Magnetic moments of Y2Co2Al2O9 (Pbam)

The starting structure is that of Bi2Ga2Al2O9 (Pbam), with Ga replaced by Co, and Bi replaced by Y.

VASP relaxed the atoms and the lattice in PBE+U, with PBE PAW potentials (O, Al, Co, Y_sv), a 520 eV cutoff, Gaussian smearing of 0.05 eV, U = 3.32 eV on Co d and 3×3×4 k-points along the computed cell's own vectors. r2SCAN was run once at that geometry, with no U, from the same starting spins. The spins are collinear and spin–orbit coupling is left out, so no moment has an orbital part. An atom's moment is the part within a sphere round it, so the atoms' moments needn't add up to the cell's. In a test, such moments on V to Ni lay typically 0.2 to 0.4 μB from measured ordered moments. In a test, a search of spin orders like the one below ended with antiparallel spins for three in four known antiferromagnets, and with parallel ones for seven in eight ferromagnets.

Computing times, on virtual CPUs of a shared Intel Xeon server
Method | k-points | Work | Runs | Total CPU time
PBE+U (VASP) | 3×3×4 | 1 cell of 30 atoms, relaxed | 16 | 14 h
r2SCAN (VASP) | 3×3×4 | 1 cell of 30 atoms, fixed geometry | 1 | 1.8 h
A total includes any relaxation, mostly from another method's geometry, and further runs for band edges, spin states, other properties or references, whose cells and meshes can differ.

A machine-learned potential finds that the relaxed structure, once disturbed, distorts and gains about 61 meV per atom or more. The PBE+U formation energy is against the pure elements, each relaxed by the same method but with no U on Co. It includes the fitted corrections of Wang et al. (2021) that the Materials Project uses: −0.687 eV for each O and −1.638 eV for each Co. In a test on known compounds, such values lay typically 0.05 eV per atom from measured enthalpies, and over 0.18 in one case of ten. It doesn't show whether the crystal is stable against other compounds.

The crystal is orthorhombic (Pbam). Its 30-atom cell in POSCAR format:
Y2Co2Al2O9
1.0
7.2976 0 0
0 8.6803 0
0 0 5.8352
O Al Co Y
18 4 4 4
Direct
0.326 0.0382 0.5
0.674 0.9618 0.5
0.174 0.5382 0.5
0.826 0.4618 0.5
0.0827 0.2831 0.2665
0.9173 0.7169 0.7335
0.9173 0.7169 0.2665
0.4173 0.7831 0.7335
0.0827 0.2831 0.7335
0.5827 0.2169 0.2665
0.5827 0.2169 0.7335
0.4173 0.7831 0.2665
0.3507 0.0605 0
0.6493 0.9395 0
0.1493 0.5605 0
0.8507 0.4395 0
0 0 0
0.5 0.5 0
0 0.5 0.2465
0 0.5 0.7535
0.5 0 0.7535
0.5 0 0.2465
0.1324 0.1677 0
0.8676 0.8323 0
0.3676 0.6677 0
0.6324 0.3323 0
0.3272 0.2978 0.5
0.6728 0.7022 0.5
0.1728 0.7978 0.5
0.8272 0.2022 0.5

Spin moments in μB, in the same order of atoms:
PBE+U: 0.00 0.00 0.00 0.00 0.12 −0.12 −0.12 0.12 0.12 −0.12 −0.12 0.12 0.15 −0.15 0.15 −0.15 0.00 0.00 0.00 0.00 0.00 0.00 2.92 −2.92 2.92 −2.92 0.00 0.00 0.00 0.00
r2SCAN: 0.00 0.00 0.00 0.00 0.14 −0.14 −0.14 0.14 0.14 −0.14 −0.14 0.14 0.17 −0.17 0.17 −0.17 0.00 0.00 0.00 0.00 0.00 0.00 2.86 −2.86 2.86 −2.86 0.00 0.00 0.00 0.00

Net spin moment of the 30-atom cell: PBE+U gives 0.00 μB, r2SCAN gives 0.00 μB
Formation energy: PBE+U gives −2.791 eV/atom
Volume: PBE+U gives 12.32 Å³ per atom

In PBE+U the state given has antiparallel spins that cancel, and a gap at the computed k-points. Its spins started with sizes of 0.6 μB on Co. The crystal was first relaxed from a start with parallel spins, and two other patterns of signs were then tried at that geometry. The lower lay 282 meV per atom of Co below the first state, so it was relaxed in its turn and is the one given. The first had parallel spins, with a net moment of 12.00 μB for this cell. An order that wasn't tried may lie lower. The relaxation kept the symmetry of the atoms and their starting spins. Any distortions of under 0.02 Å were then averaged out.